Relaxed structures: Mo2RhNi

One point defect at a time was put into Mo2RhNi: Ni vacancy; Ni-on-Mo antisite; Rh vacancy. The perfect cell has 32 atoms. Its lattice was held, and the atoms relaxed.

Mo2RhNi (Pmmm), relaxed in PBEsol:
{"group": "Pmmm", "cell": {"a": 2.671, "b": 3.841, "c": 5.278}, "sites": [["Mo", "2q", 0, 0, 0.2435], ["Ni", "1f", 0.5, 0.5, 0], ["Rh", "1h", 0.5, 0.5, 0.5]]}

A neutral Ni vacancy in Mo2RhNi (Pmmm), 32-atom cell, relaxed in r2SCAN:
{"group": "Immm", "cell": {"a": 7.729, "b": 10.601, "c": 10.736}, "sites": [["Mo", "16o", 0.2436, 0.38, 0.377], ["Mo", "16o", 0.2492, 0.3781, 0.1249], ["Ni", "2a", 0, 0, 0], ["Ni", "2c", 0, 0, 0.5], ["Ni", "2d", 0, 0.5, 0], ["Ni", "4i", 0, 0, 0.2495], ["Ni", "4j", 0, 0.5, 0.2403], ["Rh", "4g", 0, 0.248, 0], ["Rh", "4h", 0, 0.2431, 0.5], ["Rh", "8l", 0, 0.2481, 0.2489]]}

A neutral Ni vacancy in Mo2RhNi (Pmmm), 32-atom cell, relaxed in PBEsol:
{"group": "Immm", "cell": {"a": 7.682, "b": 10.555, "c": 10.685}, "sites": [["Mo", "16o", 0.2435, 0.3795, 0.1232], ["Mo", "16o", 0.2491, 0.3775, 0.375], ["Ni", "2a", 0, 0, 0], ["Ni", "2b", 0, 0.5, 0.5], ["Ni", "2c", 0, 0, 0.5], ["Ni", "4i", 0, 0, 0.2506], ["Ni", "4j", 0, 0.5, 0.2593], ["Rh", "4g", 0, 0.2434, 0], ["Rh", "4h", 0, 0.248, 0.5], ["Rh", "8l", 0, 0.248, 0.2512]]}

A neutral Ni-on-Mo antisite in Mo2RhNi (Pmmm), 32-atom cell, relaxed in r2SCAN:
{"group": "Imm2", "cell": {"a": 7.729, "b": 10.736, "c": 10.601}, "sites": [["Mo", "2a", 0, 0, 0.3771], ["Mo", "2a", 0, 0, 0.6217], ["Mo", "2a", 0, 0, 0.8828], ["Mo", "2b", 0, 0.5, 0.1209], ["Mo", "2b", 0, 0.5, 0.3796], ["Mo", "2b", 0, 0.5, 0.6204], ["Mo", "2b", 0, 0.5, 0.8799], ["Mo", "4d", 0, 0.2487, 0.1202], ["Mo", "4d", 0, 0.2492, 0.6212], ["Mo", "4d", 0, 0.2527, 0.381], ["Mo", "4d", 0, 0.2535, 0.8763], ["Ni", "2a", 0, 0, 0.1184], ["Ni", "8e", 0.2476, 0.1232, 0.0015], ["Ni", "8e", 0.2489, 0.1247, 0.4998], ["Rh", "8e", 0.2461, 0.1236, 0.2489], ["Rh", "8e", 0.2498, 0.1249, 0.7503]]}

A neutral Ni-on-Mo antisite in Mo2RhNi (Pmmm), 32-atom cell, relaxed in PBEsol:
{"group": "Imm2", "cell": {"a": 7.682, "b": 10.685, "c": 10.555}, "sites": [["Mo", "2a", 0, 0, 0.1176], ["Mo", "2a", 0, 0, 0.3779], ["Mo", "2a", 0, 0, 0.6229], ["Mo", "2b", 0, 0.5, 0.1211], ["Mo", "2b", 0, 0.5, 0.3789], ["Mo", "2b", 0, 0.5, 0.621], ["Mo", "2b", 0, 0.5, 0.8785], ["Mo", "4d", 0, 0.2487, 0.8791], ["Mo", "4d", 0, 0.2494, 0.3784], ["Mo", "4d", 0, 0.2523, 0.6198], ["Mo", "4d", 0, 0.2531, 0.1241], ["Ni", "2a", 0, 0, 0.881], ["Ni", "8e", 0.2478, 0.1234, 0.9987], ["Ni", "8e", 0.2494, 0.1248, 0.5002], ["Rh", "8e", 0.2465, 0.1237, 0.751], ["Rh", "8e", 0.2498, 0.1249, 0.2497]]}

A neutral Rh vacancy in Mo2RhNi (Pmmm), 32-atom cell, relaxed in r2SCAN:
{"group": "Immm", "cell": {"a": 7.729, "b": 10.601, "c": 10.736}, "sites": [["Mo", "16o", 0.2412, 0.1257, 0.3777], ["Mo", "16o", 0.249, 0.3706, 0.3751], ["Ni", "4g", 0, 0.2513, 0], ["Ni", "4h", 0, 0.255, 0.5], ["Ni", "8l", 0, 0.2511, 0.2482], ["Rh", "2a", 0, 0, 0], ["Rh", "2b", 0, 0.5, 0.5], ["Rh", "2d", 0, 0.5, 0], ["Rh", "4i", 0, 0, 0.2495], ["Rh", "4j", 0, 0.5, 0.2483]]}

A neutral Rh vacancy in Mo2RhNi (Pmmm), 32-atom cell, relaxed in PBEsol:
{"group": "Immm", "cell": {"a": 7.682, "b": 10.555, "c": 10.685}, "sites": [["Mo", "16o", 0.2409, 0.3748, 0.3778], ["Mo", "16o", 0.249, 0.1289, 0.3748], ["Ni", "4g", 0, 0.2488, 0], ["Ni", "4h", 0, 0.2451, 0.5], ["Ni", "8l", 0, 0.2487, 0.2478], ["Rh", "2a", 0, 0, 0], ["Rh", "2c", 0, 0, 0.5], ["Rh", "2d", 0, 0.5, 0], ["Rh", "4i", 0, 0, 0.2483], ["Rh", "4j", 0, 0.5, 0.2488]]}
